Computed properties of TaTiRu3Co3 (P4mm)

TaTiRu3Co3 was derived from TaNbRu3Co3 (P4mm; itself made from TaRu3 by substitution) by replacing Nb by Ti.

r2SCAN: meta-GGA DFT (VASP), gave the structure
PBEsol: plane-wave DFT (VASP), relaxed for itself
PET-OMat-S: machine-learned potential, relaxed for itself
LDA: plane-wave DFT (GPAW), at the r2SCAN geometry

Computing times, on virtual CPUs of a shared Intel Xeon server
Method | k-points | One run
r2SCAN (VASP) | 10×10×5 | not given
r2SCAN (GPAW) | 10×10×5 | 3.9 min on 6 CPUs
PBEsol (VASP) | 10×10×5 | not given
LDA (GPAW) | 10×10×5 | 4 min on 2 CPUs
SCAN (VASP) | 10×10×5 | not given
PET-OMat-S | n/a | under 1 s on 1 CPU
One run is the wall time to compute the 8-atom cell from scratch, at fixed geometry with those k-points, plus any analysis of its bands, orbitals and charges, which differs between methods.

The properties listed below are for a state with no moment on Co. The density of states is a broadened average over interpolated bands, and can be 20% or more from the value at the Fermi level itself.

The crystal is tetragonal (P4mm). Its primitive cell in POSCAR format:
TaTiRu3Co3
1.0
-3.7242 0 0
0 -3.7242 0
0 0 7.4506
Co Ti Ru Ta
3 1 3 1
Direct
0 0 0.7378
0.5 0 0.503
0 0.5 0.503
0.5 0.5 0.2616
0 0 0.2692
0.5 0 0.9949
0 0.5 0.9949
0.5 0.5 0.7358

At 0 K, PET-OMat-S finds no imaginary vibration in a supercell of 32 atoms.

Formation energy (eV/atom): r2SCAN gives −0.119, PBEsol gives −0.212, PET-OMat-S gives −0.195
Volume per atom (Å³): r2SCAN gives 12.92, PBEsol gives 12.70, PET-OMat-S gives 13.19
Bulk modulus (GPa): PET-OMat-S gives 222
Density of states at E_F (states/eV per atom): r2SCAN gives 1.11, PBEsol gives 1.17, LDA gives 1.21

It has no band gap in r2SCAN, and the states at the Fermi level are mainly Co d and Ru d.